Relaxed structures: HfNi2Si2

In HfNi2Si2, one Si atom in 10 was replaced by Zn, In or Sn. All runs used one cell of 25 atoms, in which the atoms and the lattice relaxed.

Zn substituting for Si in HfNi2Si2 (I4/mmm), 1 in 10, relaxed in r2SCAN (our DFT code):
{"group": "I4", "cell": {"a": 8.342, "c": 9.649}, "sites": [["Hf", "2a", 0, 0, 0.6005], ["Hf", "8c", 0.1014, 0.3045, 0.1015], ["Ni", "4b", 0, 0.5, 0.3505], ["Ni", "8c", 0.0988, 0.799, 0.3526], ["Ni", "8c", 0.1008, 0.7966, 0.8435], ["Si", "2a", 0, 0, 0.2229], ["Si", "8c", 0.1017, 0.3011, 0.719], ["Si", "8c", 0.1032, 0.3013, 0.4806], ["Zn", "2a", 0, 0, 0.9867]]}

Zn substituting for Si in HfNi2Si2 (I4/mmm), 1 in 10, relaxed in PBEsol (our DFT code):
{"group": "I4", "cell": {"a": 8.315, "c": 9.632}, "sites": [["Hf", "2a", 0, 0, 0.6005], ["Hf", "8c", 0.1014, 0.3043, 0.1015], ["Ni", "4b", 0, 0.5, 0.3504], ["Ni", "8c", 0.0988, 0.7989, 0.3527], ["Ni", "8c", 0.1004, 0.7973, 0.8435], ["Si", "2a", 0, 0, 0.2228], ["Si", "8c", 0.1017, 0.3013, 0.7187], ["Si", "8c", 0.1035, 0.3014, 0.4806], ["Zn", "2a", 0, 0, 0.9878]]}

Zn substituting for Si in HfNi2Si2 (I4/mmm), 1 in 10, relaxed in BEEF-vdW (VASP):
{"group": "I4", "cell": {"a": 8.404, "c": 9.756}, "sites": [["Hf", "2a", 0, 0, 0.6004], ["Hf", "8c", 0.1015, 0.3049, 0.102], ["Ni", "4b", 0, 0.5, 0.3509], ["Ni", "8c", 0.0985, 0.7988, 0.3531], ["Ni", "8c", 0.1011, 0.7962, 0.8425], ["Si", "2a", 0, 0, 0.2221], ["Si", "8c", 0.1018, 0.3017, 0.7174], ["Si", "8c", 0.1038, 0.3014, 0.4822], ["Zn", "2a", 0, 0, 0.987]]}

In substituting for Si in HfNi2Si2 (I4/mmm), 1 in 10, relaxed in r2SCAN (our DFT code):
{"group": "I4", "cell": {"a": 8.422, "c": 9.724}, "sites": [["Hf", "2a", 0, 0, 0.5999], ["Hf", "8c", 0.1024, 0.3098, 0.1043], ["In", "2a", 0, 0, 0.9785], ["Ni", "4b", 0, 0.5, 0.3519], ["Ni", "8c", 0.0982, 0.7987, 0.3568], ["Ni", "8c", 0.1056, 0.7849, 0.8341], ["Si", "2a", 0, 0, 0.2335], ["Si", "8c", 0.1036, 0.302, 0.4816], ["Si", "8c", 0.1041, 0.3039, 0.7192]]}

In substituting for Si in HfNi2Si2 (I4/mmm), 1 in 10, relaxed in PBEsol (our DFT code):
{"group": "I4", "cell": {"a": 8.39, "c": 9.708}, "sites": [["Hf", "2a", 0, 0, 0.6], ["Hf", "8c", 0.1024, 0.3095, 0.1042], ["In", "2a", 0, 0, 0.9798], ["Ni", "4b", 0, 0.5, 0.352], ["Ni", "8c", 0.0982, 0.7984, 0.357], ["Ni", "8c", 0.1051, 0.786, 0.834], ["Si", "2a", 0, 0, 0.2334], ["Si", "8c", 0.104, 0.3022, 0.4817], ["Si", "8c", 0.1043, 0.3043, 0.7189]]}

In substituting for Si in HfNi2Si2 (I4/mmm), 1 in 10, relaxed in BEEF-vdW (VASP):
{"group": "I4", "cell": {"a": 8.478, "c": 9.839}, "sites": [["Hf", "2a", 0, 0, 0.5998], ["Hf", "8c", 0.1025, 0.3102, 0.1045], ["In", "2a", 0, 0, 0.9798], ["Ni", "4b", 0, 0.5, 0.3524], ["Ni", "8c", 0.0977, 0.7981, 0.3573], ["Ni", "8c", 0.1055, 0.7855, 0.8333], ["Si", "2a", 0, 0, 0.2328], ["Si", "8c", 0.1043, 0.3045, 0.7174], ["Si", "8c", 0.1046, 0.3021, 0.4832]]}

Sn substituting for Si in HfNi2Si2 (I4/mmm), 1 in 10, relaxed in r2SCAN (our DFT code):
{"group": "I4", "cell": {"a": 8.422, "c": 9.727}, "sites": [["Hf", "2a", 0, 0, 0.5987], ["Hf", "8c", 0.1022, 0.3086, 0.1044], ["Ni", "4b", 0, 0.5, 0.3516], ["Ni", "8c", 0.0991, 0.7987, 0.3562], ["Ni", "8c", 0.1054, 0.7855, 0.8354], ["Si", "2a", 0, 0, 0.2352], ["Si", "8c", 0.1021, 0.3017, 0.4814], ["Si", "8c", 0.1038, 0.3037, 0.7188], ["Sn", "2a", 0, 0, 0.9782]]}

Sn substituting for Si in HfNi2Si2 (I4/mmm), 1 in 10, relaxed in PBEsol (our DFT code):
{"group": "I4", "cell": {"a": 8.39, "c": 9.712}, "sites": [["Hf", "2a", 0, 0, 0.5989], ["Hf", "8c", 0.1021, 0.3081, 0.1042], ["Ni", "4b", 0, 0.5, 0.3516], ["Ni", "8c", 0.0991, 0.7985, 0.3564], ["Ni", "8c", 0.1052, 0.7861, 0.8353], ["Si", "2a", 0, 0, 0.235], ["Si", "8c", 0.1023, 0.3018, 0.4816], ["Si", "8c", 0.1039, 0.3041, 0.7186], ["Sn", "2a", 0, 0, 0.9789]]}

Sn substituting for Si in HfNi2Si2 (I4/mmm), 1 in 10, relaxed in BEEF-vdW (VASP):
{"group": "I4", "cell": {"a": 8.475, "c": 9.84}, "sites": [["Hf", "2a", 0, 0, 0.5988], ["Hf", "8c", 0.1022, 0.3088, 0.1044], ["Ni", "4b", 0, 0.5, 0.3519], ["Ni", "8c", 0.0988, 0.7981, 0.3566], ["Ni", "8c", 0.1052, 0.7862, 0.8347], ["Si", "2a", 0, 0, 0.2344], ["Si", "8c", 0.1029, 0.3019, 0.483], ["Si", "8c", 0.1039, 0.3042, 0.717], ["Sn", "2a", 0, 0, 0.9798]]}
